Trigonal Ni2Au2In5Bi from first principles

Ni2Au2In5Bi was derived from Ni2Ag2In5Bi (P3m1; itself made from Ni2In3 by substitution) by replacing Ag by Au.

We optimised the atoms and lattice with plane-wave r2SCAN in our DFT code, keeping the symmetry. We then ran the hybrid HSE12s+SOC (our DFT code) on the result. For comparison we relaxed it with the hybrid HSE06 (our DFT code) and PBEsol (our DFT code).

Computing times, on virtual CPUs of a shared AMD EPYC server
Method | k-points | One run
r2SCAN (our DFT code) | 8×8×3 | 92 s on 1 CPU
r2SCAN (GPAW) | 8×8×3 | not given
PBEsol (our DFT code) | 8×8×3 | 59 s on 1 CPU
r2SCAN+rVV10 (our DFT code) | 8×8×3 | 1.7 min on 2 CPUs
HSE12s+SOC (our DFT code) | 8×8×3 | 8.8 min on 16 CPUs
HSE06 (our DFT code) | 8×8×3 | 88 s on 8 CPUs
PBEsol+DMFT (w2dynamics) | 8×8×4 | not given
One run is the wall time to compute the 10-atom cell from scratch, at fixed geometry with those k-points, plus any analysis of its bands, orbitals and charges, which differs between methods. DMFT's k-points and times are for primitive cells, which can have fewer atoms, and one run covers its bands and all the iterations of its loop.

A machine-learned potential finds that this structure, once disturbed, distorts and gains at least 11 meV per atom. The properties listed below are for a state with no moment on Ni. HSE06 tends to make a metal's bands too wide and its moments too large, so a GGA is often nearer to measurement. HSE12s+SOC tends to make a metal's bands too wide and its moments too large, so a GGA is often nearer to measurement. HSE12s is a refit of the screened hybrid HSE06, with more exact exchange of half the range. The density of states is a broadened average over interpolated bands, and can be 20% or more from the value at the Fermi level itself.

The crystal is trigonal (P3m1). Its primitive cell in extended XYZ format, in Å:
10
Lattice="-2.2156 3.8375 0 -2.2156 -3.8375 0 0 0 12.6776" pbc="T T T"
Ni -2.216 1.279 1.37
Ni -2.216 1.279 6.752
Au 0 0 5.123
Au 0 0 11.848
In 0 0 2.202
In -2.216 1.279 3.962
In -2.216 -1.279 0.449
In -2.216 1.279 10.705
In -2.216 -1.279 6.366
Bi 0 0 8.271

Property | r2SCAN | HSE06 | PBEsol | HSE12s+SOC
Formation energy (eV/atom) | −0.089 | −0.112 | −0.083 | n/a
Volume per atom (Å³) | 21.56 | 21.04 | 20.64 | n/a
Density of states at E_F (states/eV per atom) | 0.47 | 0.36 | 0.47 | 0.39

It has no band gap in r2SCAN. It has none in HSE12s+SOC or HSE06 either. With 10×10×4 k-points in place of 8×8×3, r2SCAN gives a density of states at E_F of 0.43 states/eV per atom. Dynamical mean-field theory (PBEsol+DMFT in w2dynamics; U = 8.5 eV and J = 0.93 eV on Ni d) describes the paramagnet at 600 K. Such results depend on U and J. The paramagnet is a Fermi liquid. It has a mass enhancement of 1.1 and no large unscreened d moment.

At 0 K, the machine-learned potential SevenNet-l3i5 finds no imaginary vibration in a supercell of 40 atoms.